Relaxed structures: GaB7N4P4

Hydrostatic pressure was applied to GaB7N4P4. The atoms and the lattice relaxed at each pressure.

GaB7N4P4 (Pmm2), at 1 GPa, relaxed in PBE+D3(BJ) (VASP):
{"group": "Pmm2", "cell": {"a": 5.88, "b": 6.428, "c": 5.115}, "sites": [["B", "1a", 0, 0, 0.5668], ["B", "1c", 0.5, 0, 0.4975], ["B", "1d", 0.5, 0.5, 0.5545], ["B", "2e", 0.2122, 0, 0.9903], ["B", "2f", 0.2277, 0.5, 0.964], ["Ga", "1b", 0, 0.5, 0.4669], ["N", "1a", 0, 0, 0.8481], ["N", "1b", 0, 0.5, 0.0883], ["N", "2f", 0.2724, 0.5, 0.6811], ["P", "1c", 0.5, 0, 0.8446], ["P", "1d", 0.5, 0.5, 0.1753], ["P", "2e", 0.2342, 0, 0.3436]]}

GaB7N4P4 (Pmm2), at 2 GPa, relaxed in PBE+D3(BJ) (VASP):
{"group": "Pmm2", "cell": {"a": 5.873, "b": 6.263, "c": 5.109}, "sites": [["B", "1a", 0, 0, 0.5678], ["B", "1c", 0.5, 0, 0.4987], ["B", "1d", 0.5, 0.5, 0.5537], ["B", "2e", 0.2122, 0, 0.9912], ["B", "2f", 0.2274, 0.5, 0.9628], ["Ga", "1b", 0, 0.5, 0.4658], ["N", "1a", 0, 0, 0.8493], ["N", "1b", 0, 0.5, 0.0871], ["N", "2f", 0.2724, 0.5, 0.6801], ["P", "1c", 0.5, 0, 0.8457], ["P", "1d", 0.5, 0.5, 0.1744], ["P", "2e", 0.2342, 0, 0.3446]]}

GaB7N4P4 (Pmm2), at 3 GPa, relaxed in PBE+D3(BJ) (VASP):
{"group": "Pmm2", "cell": {"a": 5.868, "b": 6.134, "c": 5.102}, "sites": [["B", "1a", 0, 0, 0.5659], ["B", "1c", 0.5, 0, 0.497], ["B", "1d", 0.5, 0.5, 0.5559], ["B", "2e", 0.2121, 0, 0.9894], ["B", "2f", 0.2271, 0.5, 0.9644], ["Ga", "1b", 0, 0.5, 0.4675], ["N", "1a", 0, 0, 0.8475], ["N", "1b", 0, 0.5, 0.0887], ["N", "2f", 0.2724, 0.5, 0.6819], ["P", "1c", 0.5, 0, 0.8441], ["P", "1d", 0.5, 0.5, 0.1763], ["P", "2e", 0.2342, 0, 0.3428]]}
